Relaxed structures: SnBiSbTe4

In a sheet of SnBiSbTe4, every Te atom was replaced by S or Se. Each began in the structure of SnBiSbTe4, and the atoms and the in-plane lattice relaxed within its symmetry.

A sheet of SnBiSbS4, relaxed in PBE (VASP):
7
Lattice="4.0224 0 0 -2.0112 3.4835 0 0 0 22.9156" pbc="T T F"
S 0 0 6.457
Bi 0 2.322 7.904
S 2.011 1.161 9.814
Sn 0 0 11.551
S 0 2.322 13.272
Sb 2.011 1.161 15.082
S 0 0 16.441

A sheet of SnBiSbSe4, relaxed in PBE (VASP):
7
Lattice="4.1648 0 0 -2.0824 3.6068 0 0 0 23.4157" pbc="T T F"
Se 0 0 6.453
Bi 0 2.405 8.018
Se 2.082 1.202 9.999
Sn 0 0 11.803
Se 0 2.405 13.59
Sb 2.082 1.202 15.471
Se 0 0 16.953
